Relaxed structures: CaCd

In CaCd, every Cd atom was replaced by Li or Pd. Each began in the structure of CaCd, and the atoms and the lattice relaxed within its symmetry.

CaLi (Pm-3m), relaxed in PBEsol (our DFT code):
{"group": "Pm-3m", "cell": {"a": 3.939}, "sites": [["Ca", "1a", 0, 0, 0], ["Li", "1b", 0.5, 0.5, 0.5]]}

CaLi (Pm-3m), relaxed in PBE (VASP):
{"group": "Pm-3m", "cell": {"a": 3.972}, "sites": [["Ca", "1a", 0, 0, 0], ["Li", "1b", 0.5, 0.5, 0.5]]}

CaPd (Pm-3m), held on the lattice of CaCd, relaxed in PBEsol (our DFT code):
{"group": "Pm-3m", "cell": {"a": 3.77}, "sites": [["Ca", "1a", 0, 0, 0], ["Pd", "1b", 0.5, 0.5, 0.5]]}

CaPd (Pm-3m), held on the lattice of CaCd, relaxed in PBE (VASP):
{"group": "Pm-3m", "cell": {"a": 3.84}, "sites": [["Ca", "1a", 0, 0, 0], ["Pd", "1b", 0.5, 0.5, 0.5]]}

CaPd (Pm-3m), held on the lattice of CaCd, relaxed in r2SCAN (our DFT code):
{"group": "Pm-3m", "cell": {"a": 3.816}, "sites": [["Ca", "1a", 0, 0, 0], ["Pd", "1b", 0.5, 0.5, 0.5]]}
